Relaxed structures: W2Mo2Se7Te

Sheets with different numbers of (100) layers were taken from layered W2Mo2Se7Te, stacked as in the bulk. Indices refer to the conventional cell of the ordered crystal (Pm). Each sheet stands free in vacuum, and its atoms and in-plane lattice relaxed.

A sheet of W2Mo2Se7Te (Pm), 1 layer, relaxed in PBE+D3(BJ) (GPAW):
12
Lattice="11.4488 0 0 0 3.3079 0 0 0 16.5716" pbc="T T F"
Te 0.944 1.654 6.459
Se 3.869 0 6.716
Se 9.488 0 6.699
Se 6.685 1.654 6.732
Mo 1.932 0 8.354
W 7.631 0 8.411
W 4.784 1.654 8.407
Mo 10.46 1.654 8.355
Se 0.945 1.654 9.988
Se 3.808 0 10.067
Se 9.555 0 10.052
Se 6.684 1.654 10.093

A sheet of W2Mo2Se7Te (Pm), 2 layers, relaxed in PBE+D3(BJ) (GPAW):
24
Lattice="11.4515 0 0 0 3.3071 0 0 0 23.0193" pbc="T T F"
Te 0.945 1.654 6.465
Se 3.862 0 6.697
Se 9.493 0 6.691
Se 6.694 1.654 6.71
Mo 1.934 0 8.358
W 7.632 0 8.396
W 4.793 1.654 8.378
Mo 10.455 1.654 8.351
Se 3.835 0 10.037
Se 9.546 0 10.047
Se 0.933 1.654 9.985
Se 6.684 1.654 10.075
Te 2.832 1.654 12.95
Se 5.746 0 13.172
Se 11.392 0 13.157
Se 8.574 1.654 13.174
Mo 3.823 0 14.832
Mo 0.895 1.654 14.827
W 9.522 0 14.853
W 6.674 1.654 14.854
Se 5.712 0 16.524
Se 11.432 0 16.514
Se 2.83 1.654 16.463
Se 8.576 1.654 16.534
